Nb3C2N (P-62m)

Nb3C2N was built from W3C2N (P-62m; itself made from WC by substitution) by replacing W by Nb.

The geometry is from PBE (Quantum ESPRESSO, 50 Ry cutoff) under symmetry constraints. Values from the machine-learned potential PET-OMat-S follow a separate relaxation.

Computing times, on virtual CPUs of a shared server
Method | k-points | One run
PBE (Quantum ESPRESSO) | 9×9×13 | 3.1 min on 1 CPU
PET-OMat-S | n/a | under 1 s on 1 CPU
One run is the wall time to compute the 6-atom cell from scratch, at fixed geometry with those k-points, plus any analysis of its bands, orbitals and charges, which differs between methods.

The density of states is a broadened average over interpolated bands, and can be 20% or more from the value at the Fermi level itself. The formation energy's elemental references include diamond-cubic C.

The crystal is hexagonal (P-62m). Its primitive cell in extended XYZ format, in Å:
6
Lattice="2.6196 -4.5373 0 2.6196 4.5373 0 0 0 2.8649" pbc="T T T"
C 2.62 1.512 1.432
C 2.62 -1.512 1.432
N 0 0 1.432
Nb 0.872 1.511 0
Nb 3.494 0 0
Nb 0.872 -1.511 0

Property | Method and value
Formation energy (eV/atom) | PBE gives −0.547, PET-OMat-S gives −0.536
Volume per atom (Å³) | PBE gives 11.35, PET-OMat-S gives 11.54
Bulk modulus (GPa) | PET-OMat-S gives 286
Density of states at E_F (states/eV per atom) | PBE gives 0.62

It has no band gap in PBE, and the states at the Fermi level are mainly Nb d.

A sample of this composition has been made, with a cell that fits Fm-3m (McLeod et al., 2024).

At 0 K, PET-OMat-S finds no imaginary vibration in a supercell of 48 atoms.